Computed properties of Ag4Ti2SeSTe4 (Cm)

This crystal was built from Ag2SnSeTe2 (Cmc21) by replacing Sn by Ti, then replacing 50% of the Se by S in an ordered pattern.

Our DFT code relaxed the cell in r2SCAN, with our DFT code's soft PAW datasets, plane waves to 500 eV, Gaussian smearing of 0.02 eV. A copy was also relaxed with the hybrid HSE06 (our DFT code) and PBEsol (our DFT code).

Computing times, on virtual CPUs of a shared AMD EPYC server
Method | k-points | One run
r2SCAN (our DFT code) | 4×4×4 | 2.6 min on 1 CPU
PBEsol (our DFT code) | 4×4×4 | 93 s on 1 CPU
r2SCAN+SOC (our DFT code) | 4×4×4 | 2.9 min on 4 CPUs
HSE06 (our DFT code) | 3×3×3 | 2.7 min on 2 CPUs
HISS+SOC (our DFT code) | 3×3×3 | 8.2 min on 16 CPUs
One run is the wall time to compute the 12-atom cell from scratch, at fixed geometry with those k-points, plus any analysis of its bands, orbitals and charges, which differs between methods. Semilocal runs correct the energies, forces and stresses of HSE06 (our DFT code) and HISS+SOC (our DFT code) for a coarse k-mesh, and a single run's time leaves them out.

Spin-orbit coupling is left out of the properties listed below, though the crystal holds Te. The formation energy's elemental references include the S8 molecule. The HSE06 k-mesh is coarse, which can put its gap about 0.05 eV off.

data_Ag4Ti2SeSTe4
_symmetry_space_group_name_H-M 'Cm'
_symmetry_Int_Tables_number 8
_cell_length_a 7.292
_cell_length_b 13.034
_cell_length_c 7.22
_cell_angle_alpha 90
_cell_angle_beta 90.02
_cell_angle_gamma 90
loop_
_atom_site_label
_atom_site_fract_x
_atom_site_fract_y
_atom_site_fract_z
S1 0.6539 0 0.1696
Se1 0.3433 0 0.6676
Ag1 0.3139 0.3526 0.9973
Ag2 0.1815 0.1555 0.49
Ti1 0.6347 0 0.4963
Ti2 0.3741 0 0.0096
Te1 0.3182 0.3437 0.6147
Te2 0.1835 0.1578 0.1097

Property | Method and value
Band gap (eV) | r2SCAN gives 0.34, HSE06 gives 0.87, PBEsol gives 0.14
Formation energy (eV/atom) | r2SCAN gives −0.493, HSE06 gives −0.509, PBEsol gives −0.343
Volume per atom (Å³) | r2SCAN gives 28.59, HSE06 gives 28.98, PBEsol gives 26.88
Bulk modulus (GPa) | PBEsol gives 34

In r2SCAN the gap is indirect; the conduction edge is mainly Ti d. Local-orbital LDA in the program CP2K has no result, as its relaxation didn't settle in 14 steps.

At 0 K, r2SCAN finds no imaginary vibration at the zone centre.